Relaxed structures: Y6Bi3TeSe2

Films of Y6Bi3TeSe2 with (010) faces were cut to different thicknesses. Each has the bulk's composition, and bare surfaces. Indices refer to the conventional cell of the ordered crystal (C2/m). On the hexagonal axes of the simpler crystal in which Se and Te aren't told apart, (010) is of the type {11-20}. The in-plane lattice was held at the bulk's, and all atoms relaxed.

Y6Bi3TeSe2 (C2/m), relaxed in PBEsol:
{"group": "C2/m", "cell": {"a": 7.407, "b": 12.782, "c": 7.383, "beta": 109.51}, "sites": [["Bi", "2a", 0, 0, 0], ["Bi", "4g", 0, 0.3403, 0], ["Se", "4h", 0, 0.1686, 0.5], ["Te", "2d", 0, 0.5, 0.5], ["Y", "4i", 0.228, 0, 0.7282], ["Y", "8j", 0.2468, 0.1736, 0.262]]}

Y6Bi3TeSe2 (C2/m), relaxed in r2SCAN+SOC:
{"group": "C2/m", "cell": {"a": 7.504, "b": 12.958, "c": 7.464, "beta": 109.59}, "sites": [["Bi", "2a", 0, 0, 0], ["Bi", "4g", 0, 0.339, 0], ["Se", "4h", 0, 0.1681, 0.5], ["Te", "2d", 0, 0.5, 0.5], ["Y", "4i", 0.2308, 0, 0.733], ["Y", "8j", 0.2466, 0.1731, 0.2594]]}

The (010) surface of Y6Bi3TeSe2 (C2/m), 6.4 Å film, relaxed in r2SCAN:
12
Lattice="7.4697 -0.0089 0 -2.5115 7.081 0 0 0 17.437" pbc="T T F"
Bi 0 0 6.233
Y 4.878 1.767 6.683
Se 2.479 3.536 6.716
Y 0.08 5.305 6.683
Te 3.735 -0.004 8.718
Y 1.235 1.766 8.718
Bi -1.256 3.54 8.718
Y 3.723 5.306 8.718
Se 2.479 3.536 10.721
Y 4.878 1.767 10.754
Y 0.08 5.305 10.754
Bi 0 0 11.204

The (010) surface of Y6Bi3TeSe2 (C2/m), 6.4 Å film, relaxed in PBEsol:
12
Lattice="7.3834 0.0002 0 -2.474 6.9819 0 0 0 17.437" pbc="T T F"
Bi 0 0 6.245
Y 4.81 1.771 6.699
Se 2.455 3.491 6.722
Y 0.099 5.211 6.699
Te 3.692 0 8.718
Y 1.238 1.743 8.718
Bi -1.237 3.491 8.718
Y 3.672 5.239 8.718
Y 4.81 1.771 10.738
Se 2.455 3.491 10.715
Y 0.099 5.211 10.738
Bi 0 0 11.192

The (010) surface of Y6Bi3TeSe2 (C2/m), 6.4 Å film, relaxed in r2SCAN+SOC:
12
Lattice="7.4628 -0.0084 0 -2.5087 7.0733 0 0 0 17.437" pbc="T T F"
Bi 0 0 6.235
Y 4.869 1.77 6.683
Se 2.477 3.532 6.716
Y 0.085 5.295 6.683
Te 3.731 -0.004 8.718
Y 1.235 1.765 8.718
Bi -1.254 3.537 8.718
Y 3.719 5.3 8.718
Se 2.477 3.532 10.721
Y 4.869 1.77 10.754
Y 0.085 5.295 10.754
Bi 0 0 11.202

The (010) surface of Y6Bi3TeSe2 (C2/m), 12.8 Å film, relaxed in r2SCAN:
24
Lattice="7.4697 -0.0089 0 -2.5115 7.081 0 0 0 23.8284" pbc="T T F"
Bi 0 0 6.151
Se 2.479 3.536 6.586
Y 4.842 1.681 6.662
Y 0.117 5.391 6.662
Y 1.256 1.803 8.505
Y 3.703 5.269 8.505
Bi -1.256 3.54 8.655
Te 3.735 -0.004 8.818
Bi 0 0 10.729
Se 2.479 3.536 10.762
Y 4.904 1.786 10.947
Y 0.054 5.286 10.947
Y 1.31 1.745 12.882
Y 3.649 5.327 12.882
Se 3.735 -0.004 13.066
Bi -1.256 3.54 13.099
Te 2.479 3.536 15.01
Bi 0 0 15.174
Y 4.958 1.728 15.323
Y 0 5.344 15.323
Se 3.735 -0.004 17.243
Y 1.372 1.851 17.167
Y 3.586 5.221 17.167
Bi -1.256 3.54 17.678

The (010) surface of Y6Bi3TeSe2 (C2/m), 12.8 Å film, relaxed in PBEsol:
24
Lattice="7.3834 0.0002 0 -2.474 6.9819 0 0 0 23.8284" pbc="T T F"
Bi 0 0 6.238
Se 2.455 3.491 6.619
Y 4.83 1.763 6.761
Y 0.079 5.219 6.761
Y 1.277 1.801 8.586
Y 3.633 5.181 8.586
Te 3.692 0 8.8
Bi -1.237 3.491 8.808
Bi 0 0 10.748
Se 2.455 3.491 10.757
Y 4.807 1.734 10.988
Y 0.103 5.248 10.988
Y 1.34 1.757 12.841
Y 3.57 5.225 12.841
Se 3.692 0 13.072
Bi -1.237 3.491 13.08
Bi 0 0 15.02
Te 2.455 3.491 15.028
Y 4.87 1.69 15.243
Y 0.04 5.292 15.243
Y 1.316 1.728 17.068
Y 3.593 5.254 17.068
Se 3.692 0 17.21
Bi -1.237 3.491 17.59

The (010) surface of Y6Bi3TeSe2 (C2/m), 12.8 Å film, relaxed in r2SCAN+SOC:
24
Lattice="7.4628 -0.0084 0 -2.5087 7.0733 0 0 0 23.8284" pbc="T T F"
Bi 0 0 6.159
Se 2.477 3.532 6.588
Y 4.833 1.682 6.665
Y 0.121 5.382 6.665
Y 1.256 1.802 8.512
Y 3.699 5.263 8.512
Bi -1.254 3.537 8.659
Te 3.731 -0.004 8.822
Bi 0 0 10.731
Se 2.477 3.532 10.762
Y 4.899 1.784 10.948
Y 0.055 5.281 10.948
Y 1.309 1.744 12.88
Y 3.645 5.321 12.88
Se 3.731 -0.004 13.067
Bi -1.254 3.537 13.098
Te 2.477 3.532 15.006
Bi 0 0 15.17
Y 4.953 1.726 15.317
Y 0.001 5.339 15.317
Se 3.731 -0.004 17.24
Y 1.376 1.846 17.163
Y 3.578 5.219 17.163
Bi -1.254 3.537 17.67

The (010) surface of Y6Bi3TeSe2 (C2/m), 19.2 Å film, relaxed in r2SCAN:
36
Lattice="7.4697 -0.0089 0 -2.5115 7.081 0 0 0 30.2198" pbc="T T F"
Bi 0 0 6.103
Se 2.479 3.536 6.536
Y 4.856 1.696 6.624
Y 0.102 5.376 6.624
Y 1.257 1.798 8.446
Y 3.701 5.274 8.446
Bi -1.256 3.54 8.609
Te 3.735 -0.004 8.742
Bi 0 0 10.688
Se 2.479 3.536 10.75
Y 4.889 1.784 10.865
Y 0.069 5.288 10.865
Y 1.304 1.748 12.829
Y 3.654 5.324 12.829
Se 3.735 -0.004 12.961
Bi -1.256 3.54 13.025
Bi 0 0 15.11
Y 4.902 1.629 15.11
Te 2.479 3.536 15.11
Y 0.056 5.443 15.11
Bi -1.256 3.54 17.194
Se 3.735 -0.004 17.259
Y 1.304 1.748 17.391
Y 3.654 5.324 17.391
Y 4.889 1.784 19.354
Y 0.069 5.288 19.354
Bi 0 0 19.532
Se 2.479 3.536 19.47
Te 3.735 -0.004 21.478
Bi -1.256 3.54 21.611
Y 1.257 1.798 21.774
Y 3.701 5.274 21.774
Y 4.856 1.696 23.595
Y 0.102 5.376 23.595
Se 2.479 3.536 23.684
Bi 0 0 24.117

The (010) surface of Y6Bi3TeSe2 (C2/m), 19.2 Å film, relaxed in PBEsol:
36
Lattice="7.3834 0.0002 0 -2.474 6.9819 0 0 0 30.2198" pbc="T T F"
Bi 0 0 6.251
Se 2.455 3.491 6.619
Y 4.831 1.761 6.759
Y 0.078 5.221 6.759
Y 1.283 1.806 8.586
Y 3.626 5.176 8.586
Te 3.692 0 8.782
Bi -1.237 3.491 8.79
Bi 0 0 10.749
Se 2.455 3.491 10.801
Y 4.795 1.745 10.952
Y 0.115 5.237 10.952
Y 1.318 1.729 12.858
Y 3.592 5.253 12.858
Se 3.692 0 12.992
Bi -1.237 3.491 13.067
Bi 0 0 15.11
Y 4.818 1.597 15.11
Te 2.455 3.491 15.11
Y 0.092 5.385 15.11
Se 3.692 0 17.228
Bi -1.237 3.491 17.153
Y 1.318 1.729 17.362
Y 3.592 5.253 17.362
Y 4.795 1.745 19.267
Y 0.115 5.237 19.267
Se 2.455 3.491 19.418
Bi 0 0 19.471
Te 3.692 0 21.438
Bi -1.237 3.491 21.429
Y 1.283 1.806 21.634
Y 3.626 5.176 21.634
Y 4.831 1.761 23.46
Y 0.078 5.221 23.46
Se 2.455 3.491 23.601
Bi 0 0 23.968

The (010) surface of Y6Bi3TeSe2 (C2/m), 19.2 Å film, relaxed in r2SCAN+SOC:
36
Lattice="7.4628 -0.0084 0 -2.5087 7.0733 0 0 0 30.2198" pbc="T T F"
Bi 0 0 6.116
Se 2.477 3.532 6.543
Y 4.847 1.697 6.631
Y 0.107 5.368 6.631
Y 1.257 1.798 8.458
Y 3.697 5.267 8.458
Bi -1.254 3.537 8.615
Te 3.731 -0.004 8.748
Bi 0 0 10.694
Se 2.477 3.532 10.753
Y 4.884 1.782 10.872
Y 0.07 5.283 10.872
Y 1.305 1.745 12.832
Y 3.649 5.319 12.832
Se 3.731 -0.004 12.962
Bi -1.254 3.537 13.028
Bi 0 0 15.11
Y 4.896 1.627 15.11
Te 2.477 3.532 15.11
Y 0.058 5.438 15.11
Bi -1.254 3.537 17.191
Se 3.731 -0.004 17.258
Y 1.305 1.745 17.388
Y 3.649 5.319 17.388
Y 4.884 1.782 19.348
Y 0.07 5.283 19.348
Bi 0 0 19.525
Se 2.477 3.532 19.467
Te 3.731 -0.004 21.472
Bi -1.254 3.537 21.604
Y 1.257 1.798 21.762
Y 3.697 5.267 21.762
Y 4.847 1.697 23.589
Y 0.107 5.368 23.589
Se 2.477 3.532 23.677
Bi 0 0 24.104
